Computed properties of Ir2BC3 (Fmm2)

Ir2BC3 was derived from RuB2 (Pmmn) by replacing 75% of the B by C in an ordered pattern, then replacing Ru by Ir.

How was it computed?
PBEsol: plane-wave DFT (our DFT code), gave the structure
HSE06: hybrid DFT (our DFT code), relaxed for itself
SCAN+rVV10: meta-GGA DFT (VASP), at the PBEsol geometry

Computing times, on virtual CPUs of a shared AMD EPYC server
Method | k-points | One run
PBEsol (our DFT code) | 7×7×7 | 39 s on 1 CPU
SCAN+rVV10 (VASP) | 7×7×7 | not given
r2SCAN (our DFT code) | 7×7×7 | 47 s on 1 CPU
HSE06 (our DFT code) | 7×7×7 | 80 s on 6 CPUs
HSE12s (our DFT code) | 7×7×7 | 66 s on 6 CPUs
One run is the wall time to compute the 12-atom cell from scratch, at fixed geometry with those k-points, plus any analysis of its bands, orbitals and charges, which differs between methods.

The relaxed crystal lies within 0.1 Å of the higher symmetry Fmmm. In a test of crystals so near a higher symmetry, about one in twenty had stopped over 1 meV per atom short of its minimum. The formation energy's elemental references include diamond-cubic C. HSE06 tends to make a metal's bands too wide and its moments too large, so a GGA is often nearer to measurement. SCAN+rVV10 is the meta-GGA SCAN with nonlocal correlation for dispersion forces. The density of states is a broadened average over interpolated bands, and can be 20% or more from the value at the Fermi level itself.

Where are the atoms?
Orthorhombic, Fmm2 (No. 42), with a = 5.356 Å, b = 9.365 Å, c = 8.457 Å
C 16e (0.261, 0.080, 0.497), 8c (0, 0.165, 0.001)
B 8c (0, 0.337, 0.002)
Ir 8d (0.250, 0, 0.253), 8c (0, 0.249, 0.249)

What is known of its stability?
At 0 K, PBEsol finds no imaginary vibration at the zone centre, though r2SCAN in our DFT code finds it unstable, with imaginary vibration at the zone centre (down to 127i cm⁻¹). In PBEsol it is unstable against its elements.

What does the calculation predict?
Formation energy (eV/atom): PBEsol gives 0.326, HSE06 gives 0.265
Volume per atom (Å³): PBEsol gives 8.84, HSE06 gives 8.83
Bulk modulus (GPa): PBEsol gives 318, HSE06 gives 347
Density of states within 0.4 eV of E_F (states/eV per atom): PBEsol gives 0.23, HSE06 gives 0.11, SCAN+rVV10 gives 0.17
Shear modulus (GPa): PBEsol gives 205, HSE06 gives 245
Debye temperature from elasticity (K): PBEsol gives 621, HSE06 gives 678

It has no band gap in PBEsol, and the states at the Fermi level are mainly Ir d. It has none in HSE06 or HSE12s either. The machine-learned potential SevenNet-l3i5 has no result, as it relaxes the parent to another structure.